Computed properties of LuCuNiGe2 (I-4m2)

This crystal was derived from YCuNiGe2 (I-4m2) by replacing Y by Lu.

Method
We optimised the atoms and lattice with plane-wave PBEsol in VASP, keeping the symmetry. We then ran the hybrid HSE06 (VASP) on the result. For comparison we relaxed it with the machine-learned potential MACE-MPA-0 and r2SCAN (VASP).

Computing times, on virtual CPUs of a shared AMD EPYC server
Method | k-points | One run
PBEsol (VASP) | 9×9×9 | 2.1 min on 2 CPUs
r2SCAN (VASP) | 9×9×9 | 2.6 min on 8 CPUs
SCAN+rVV10 (VASP) | 9×9×9 | 3.5 min on 8 CPUs
HSE06 (VASP) | 8×8×8 | 59 min on 16 CPUs
MACE-MPA-0 | n/a | under 1 s on 1 CPU
One run is the wall time to compute the 5-atom cell from scratch, at fixed geometry with those k-points, plus any analysis of its bands, orbitals and charges, which differs between methods. HSE06 (VASP) takes its exact exchange from every second k-point along each axis.

The properties listed below are for a state with no moment on Ni. Optical values are for the mean permittivity over polarisations, from direct transitions, broadened by 0.1 eV or more, and lack excitons, local fields and phonons. They have a k-mesh of their own (16×16×16), which can leave them a few per cent off. Free electrons have Gaussian fillings of 0.2 eV here, and an assumed damping of 0.1 eV. In tests on known metals, the reflectance of orange or red light was typically 5 points off, but up to 30 in coloured ones such as copper and gold. In tests on known crystals, the index and extinction at 193 nm were typically 0.1 off, and at times 0.6. HSE06 tends to make a metal's bands too wide and its moments too large, so a GGA is often nearer to measurement. The density of states is a broadened average over interpolated bands, and can be 20% or more from the value at the Fermi level itself.

Properties
Formation energy (eV/atom): PBEsol gives −0.577, MACE-MPA-0 gives −0.548, r2SCAN gives −0.565
Volume per atom (Å³): PBEsol gives 15.52, MACE-MPA-0 gives 16.12, r2SCAN gives 15.78
Reflectance at 589 nm (%): PBEsol gives 44.9, r2SCAN gives 42.6
Refractive index at 589 nm: PBEsol gives 2.77, r2SCAN gives 2.54
Extinction coefficient at 193 nm: PBEsol gives 2.39, r2SCAN gives 2.34
Bulk modulus (GPa): MACE-MPA-0 gives 121
Density of states at E_F (states/eV per atom): PBEsol gives 0.37, HSE06 gives 0.27, r2SCAN gives 0.36

It has no band gap in PBEsol. It has none in HSE06 either.

Stability
At 0 K, MACE-MPA-0 finds no imaginary vibration in a supercell of 40 atoms.

Structure
The crystal is tetragonal (I-4m2). Its primitive cell in extended XYZ format, in Å:
5
Lattice="-3.9422 0 0 0 3.9422 0 1.9711 -1.9711 -4.9927" pbc="T T T"
Ni 0 1.971 -2.496
Cu -1.971 0 -2.496
Ge -1.971 1.971 -1.212
Ge 0 0 -3.78
Lu 0 0 0